Relaxed structures: Sr4Zn

Biaxial strain was applied to Sr4Zn in the (100) plane. Positive strain is tensile. The atoms and the rest of the lattice relaxed, so that the only stress is the imposed one.

Sr4Zn (I4/mmm), relaxed in BEEF-vdW (VASP):
{"group": "I4/mmm", "cell": {"a": 4.081, "c": 27.113}, "sites": [["Sr", "4e", 0, 0, 0.1901], ["Sr", "4e", 0, 0, 0.4303], ["Zn", "2a", 0, 0, 0]]}

Sr4Zn (I4/mmm), relaxed in HSE06 (our DFT code):
{"group": "I4/mmm", "cell": {"a": 4.119, "c": 27.071}, "sites": [["Sr", "4e", 0, 0, 0.1907], ["Sr", "4e", 0, 0, 0.4303], ["Zn", "2a", 0, 0, 0]]}

Sr4Zn (I4/mmm), relaxed in LDA (SIESTA):
{"group": "I4/mmm", "cell": {"a": 3.777, "c": 25.654}, "sites": [["Sr", "4e", 0, 0, 0.1889], ["Sr", "4e", 0, 0, 0.4315], ["Zn", "2a", 0, 0, 0]]}

Sr4Zn (I4/mmm), -1.2% biaxial strain in the (100) plane, relaxed in r2SCAN (our DFT code):
{"group": "Immm", "cell": {"a": 3.995, "b": 4.056, "c": 26.976}, "sites": [["Sr", "4i", 0, 0, 0.1897], ["Sr", "4i", 0, 0, 0.4322], ["Zn", "2a", 0, 0, 0]]}

Sr4Zn (I4/mmm), -1.2% biaxial strain in the (100) plane, relaxed in PBEsol (our DFT code):
{"group": "Immm", "cell": {"a": 3.918, "b": 3.978, "c": 26.268}, "sites": [["Sr", "4i", 0, 0, 0.19], ["Sr", "4i", 0, 0, 0.4309], ["Zn", "2a", 0, 0, 0]]}

Sr4Zn (I4/mmm), -1.2% biaxial strain in the (100) plane, relaxed in BEEF-vdW (VASP):
{"group": "Immm", "cell": {"a": 4.032, "b": 4.091, "c": 26.792}, "sites": [["Sr", "4i", 0, 0, 0.1901], ["Sr", "4i", 0, 0, 0.43], ["Zn", "2a", 0, 0, 0]]}

Sr4Zn (I4/mmm), -1.2% biaxial strain in the (100) plane, relaxed in HSE06 (our DFT code):
{"group": "Immm", "cell": {"a": 4.069, "b": 4.146, "c": 26.736}, "sites": [["Sr", "4i", 0, 0, 0.1906], ["Sr", "4i", 0, 0, 0.4301], ["Zn", "2a", 0, 0, 0]]}

Sr4Zn (I4/mmm), -1.2% biaxial strain in the (100) plane, relaxed in LDA (SIESTA):
{"group": "Immm", "cell": {"a": 3.731, "b": 3.801, "c": 25.353}, "sites": [["Sr", "4i", 0, 0, 0.189], ["Sr", "4i", 0, 0, 0.4311], ["Zn", "2a", 0, 0, 0]]}

Sr4Zn (I4/mmm), +1.2% biaxial strain in the (100) plane, relaxed in r2SCAN (our DFT code):
{"group": "Immm", "cell": {"a": 4.034, "b": 4.093, "c": 27.631}, "sites": [["Sr", "4i", 0, 0, 0.1897], ["Sr", "4i", 0, 0, 0.4329], ["Zn", "2a", 0, 0, 0]]}

Sr4Zn (I4/mmm), +1.2% biaxial strain in the (100) plane, relaxed in PBEsol (our DFT code):
{"group": "Immm", "cell": {"a": 3.956, "b": 4.013, "c": 26.906}, "sites": [["Sr", "4i", 0, 0, 0.1899], ["Sr", "4i", 0, 0, 0.4317], ["Zn", "2a", 0, 0, 0]]}

Sr4Zn (I4/mmm), +1.2% biaxial strain in the (100) plane, relaxed in BEEF-vdW (VASP):
{"group": "Immm", "cell": {"a": 4.073, "b": 4.13, "c": 27.443}, "sites": [["Sr", "4i", 0, 0, 0.1901], ["Sr", "4i", 0, 0, 0.4306], ["Zn", "2a", 0, 0, 0]]}

Sr4Zn (I4/mmm), +1.2% biaxial strain in the (100) plane, relaxed in HSE06 (our DFT code):
{"group": "Immm", "cell": {"a": 4.097, "b": 4.168, "c": 27.386}, "sites": [["Sr", "4i", 0, 0, 0.1907], ["Sr", "4i", 0, 0, 0.4305], ["Zn", "2a", 0, 0, 0]]}

Sr4Zn (I4/mmm), +1.2% biaxial strain in the (100) plane, relaxed in LDA (SIESTA):
{"group": "Immm", "cell": {"a": 3.752, "b": 3.821, "c": 25.969}, "sites": [["Sr", "4i", 0, 0, 0.1888], ["Sr", "4i", 0, 0, 0.4319], ["Zn", "2a", 0, 0, 0]]}

Sr4Zn (I4/mmm), +2.4% biaxial strain in the (100) plane, relaxed in r2SCAN (our DFT code):
{"group": "Immm", "cell": {"a": 4.026, "b": 4.141, "c": 27.959}, "sites": [["Sr", "4i", 0, 0, 0.1897], ["Sr", "4i", 0, 0, 0.4332], ["Zn", "2a", 0, 0, 0]]}

Sr4Zn (I4/mmm), +2.4% biaxial strain in the (100) plane, relaxed in PBEsol (our DFT code):
{"group": "Immm", "cell": {"a": 3.947, "b": 4.061, "c": 27.225}, "sites": [["Sr", "4i", 0, 0, 0.1899], ["Sr", "4i", 0, 0, 0.4321], ["Zn", "2a", 0, 0, 0]]}

Sr4Zn (I4/mmm), +2.4% biaxial strain in the (100) plane, relaxed in BEEF-vdW (VASP):
{"group": "Immm", "cell": {"a": 4.065, "b": 4.179, "c": 27.768}, "sites": [["Sr", "4i", 0, 0, 0.1901], ["Sr", "4i", 0, 0, 0.4309], ["Zn", "2a", 0, 0, 0]]}

Sr4Zn (I4/mmm), +2.4% biaxial strain in the (100) plane, relaxed in HSE06 (our DFT code):
{"group": "Immm", "cell": {"a": 4.076, "b": 4.218, "c": 27.711}, "sites": [["Sr", "4i", 0, 0, 0.1906], ["Sr", "4i", 0, 0, 0.4309], ["Zn", "2a", 0, 0, 0]]}

Sr4Zn (I4/mmm), +2.4% biaxial strain in the (100) plane, relaxed in LDA (SIESTA):
{"group": "Immm", "cell": {"a": 3.731, "b": 3.867, "c": 26.277}, "sites": [["Sr", "4i", 0, 0, 0.1887], ["Sr", "4i", 0, 0, 0.4323], ["Zn", "2a", 0, 0, 0]]}

Sr4Zn (I4/mmm), +2.4% biaxial strain in the (100) plane, other dimensions held, relaxed in r2SCAN (our DFT code):
{"group": "Immm", "cell": {"a": 4.044, "b": 4.141, "c": 27.959}, "sites": [["Sr", "4i", 0, 0, 0.1897], ["Sr", "4i", 0, 0, 0.4332], ["Zn", "2a", 0, 0, 0]]}

Sr4Zn (I4/mmm), +2.4% biaxial strain in the (100) plane, other dimensions held, relaxed in PBEsol (our DFT code):
{"group": "Immm", "cell": {"a": 3.966, "b": 4.061, "c": 27.225}, "sites": [["Sr", "4i", 0, 0, 0.1899], ["Sr", "4i", 0, 0, 0.4321], ["Zn", "2a", 0, 0, 0]]}

Sr4Zn (I4/mmm), +2.4% biaxial strain in the (100) plane, other dimensions held, relaxed in BEEF-vdW (VASP):
{"group": "Immm", "cell": {"a": 4.081, "b": 4.179, "c": 27.768}, "sites": [["Sr", "4i", 0, 0, 0.19], ["Sr", "4i", 0, 0, 0.4309], ["Zn", "2a", 0, 0, 0]]}

Sr4Zn (I4/mmm), +2.4% biaxial strain in the (100) plane, other dimensions held, relaxed in HSE06 (our DFT code):
{"group": "Immm", "cell": {"a": 4.119, "b": 4.218, "c": 27.711}, "sites": [["Sr", "4i", 0, 0, 0.1907], ["Sr", "4i", 0, 0, 0.4309], ["Zn", "2a", 0, 0, 0]]}

Sr4Zn (I4/mmm), +2.4% biaxial strain in the (100) plane, other dimensions held, relaxed in LDA (SIESTA):
{"group": "Immm", "cell": {"a": 3.776, "b": 3.867, "c": 26.277}, "sites": [["Sr", "4i", 0, 0, 0.1886], ["Sr", "4i", 0, 0, 0.4325], ["Zn", "2a", 0, 0, 0]]}
